Crystal record: Ca3HfSnO7 (I4mm)

Ca3HfSnO7 was modelled from Ca3HfTiO7 (I4mm; itself made from Sr3Ti2O7 by substitution) by replacing Ti by Sn.

The geometry is from r2SCAN (VASP, 520 eV cutoff) under symmetry constraints. Single-point runs followed with G0W0@HSE06 (VASP).

Computing times, on virtual CPUs of a shared AMD EPYC server
Method | k-points | One run
r2SCAN (VASP) | 8×8×8 | 3.2 min on 8 CPUs
mBJ (VASP) | 8×8×8 | 7.5 min on 2 CPUs
HSE06 (VASP) | 5×5×5 | 59 min on 16 CPUs
G0W0@HSE06 (VASP) | 2×2×2 | 11 min on 16 CPUs
evGW0@r2SCAN (VASP) | 2×2×2 | 9.6 min on 8 CPUs
G0W0+BSE (VASP) | 5×5×5 | 16 min on 16 CPUs
One run is the wall time to compute the 12-atom cell from scratch, at fixed geometry with those k-points, plus any analysis of its bands, orbitals and charges, which differs between methods. The time of a method with +BSE in its name includes its semilocal bands and screening, but not the run whose gap it borrows.

A machine-learned potential finds that this structure, once disturbed, distorts and gains at least 124 meV per atom. The G0W0@HSE06 gap is rough, as its basis and k-mesh aren't fully converged.

The crystal is tetragonal (I4mm). Its primitive cell in POSCAR format:
Ca3HfSnO7
1.0
0 -4.0467 0
-4.0467 0 0
2.0234 -2.0234 -9.9862
O Ca Sn Hf
7 3 1 1
Direct
0.4009 0.0991 0.1982
0.7967 0.2033 0.4066
0.9989 0.0011 0.0022
0.1006 0.3994 0.7987
0.6006 0.8994 0.7987
0.9009 0.5991 0.1982
0.2039 0.7961 0.5922
0.3135 0.6865 0.3729
0.4972 0.5028 0.0057
0.6869 0.3131 0.6263
0.8978 0.1022 0.2045
0.102 0.898 0.7959

At 0 K, the machine-learned potential MACE-MPA-0 finds it unstable, with imaginary vibration at the zone centre (down to 137i cm⁻¹).

Method | Band gap (eV) | Formation energy (eV/atom) | Volume per atom (Å³) | Harmonic-mean electron mass (m_e)
r2SCAN | 3.85 | −3.024 | 13.63 | 0.434
G0W0@HSE06 | 5.31 | n/a | n/a | n/a

In r2SCAN the gap is indirect; the valence edge is mainly O p. The self-consistent evGW0@r2SCAN in the program VASP gives a band gap of 5.12 eV. AK13 in the program VASP disagrees on the harmonic-mean electron mass, giving 0.660 m_e. mBJ in the program VASP disagrees on the harmonic-mean electron mass, giving 0.584 m_e. Excitons were added by the Bethe-Salpeter equation (G0W0+BSE, in VASP), on r2SCAN bands moved rigidly to the gap of G0W0@HSE06. The equation's k-mesh and limited bands can put its refractive index 5% off, or 10% near the absorption edge. Too narrow a borrowed gap puts the excitons too low by as much, and an index too high. In G0W0+BSE, the mean refractive index at 589 nm is 1.95.